Relaxed structures: FeCl3

A uniaxial stress strained FeCl3 along [11-20]. Positive strain is tensile. The atoms and the rest of the lattice relaxed, so that the only stress is the imposed one.

FeCl3 (R-3), +1% uniaxial strain along [11-20], spin-polarized, not the ground state, relaxed in rVV10:
{"group": "P-1", "cell": {"a": 6.111, "b": 6.111, "c": 6.722, "alpha": 63.17, "beta": 63.11, "gamma": 60.67}, "sites": [["Cl", "2i", 0.0781, 0.4346, 0.7598], ["Cl", "2i", 0.2731, 0.9203, 0.2405], ["Cl", "2i", 0.4385, 0.7243, 0.7579], ["Fe", "2i", 0.3343, 0.334, 0.995]]}

FeCl3 (R-3), +2% uniaxial strain along [11-20], spin-polarized, not the ground state, relaxed in rVV10:
{"group": "P-1", "cell": {"a": 6.11, "b": 6.112, "c": 6.707, "alpha": 63.33, "beta": 63.21, "gamma": 61.34}, "sites": [["Cl", "2i", 0.0773, 0.4346, 0.7605], ["Cl", "2i", 0.2736, 0.9195, 0.2401], ["Cl", "2i", 0.4423, 0.7213, 0.7566], ["Fe", "2i", 0.3333, 0.3327, 0.9958]]}

FeCl3 (R-3), +3% uniaxial strain along [11-20], spin-polarized, not the ground state, relaxed in rVV10:
{"group": "P-1", "cell": {"a": 6.111, "b": 6.111, "c": 6.701, "alpha": 63.49, "beta": 63.28, "gamma": 62.0}, "sites": [["Cl", "2i", 0.0763, 0.4345, 0.7615], ["Cl", "2i", 0.2742, 0.9189, 0.2394], ["Cl", "2i", 0.4462, 0.7182, 0.7556], ["Fe", "2i", 0.3325, 0.3319, 0.9959]]}

FeCl3 (R-3), +3% uniaxial strain along [11-20], other dimensions held, spin-polarized, not the ground state, relaxed in rVV10:
{"group": "P-1", "cell": {"a": 6.158, "b": 6.158, "c": 6.735, "alpha": 63.24, "beta": 63.24, "gamma": 61.48}, "sites": [["Cl", "2i", 0.0768, 0.437, 0.762], ["Cl", "2i", 0.2777, 0.9192, 0.2384], ["Cl", "2i", 0.4451, 0.717, 0.7576], ["Fe", "2i", 0.3316, 0.3315, 0.9996]]}
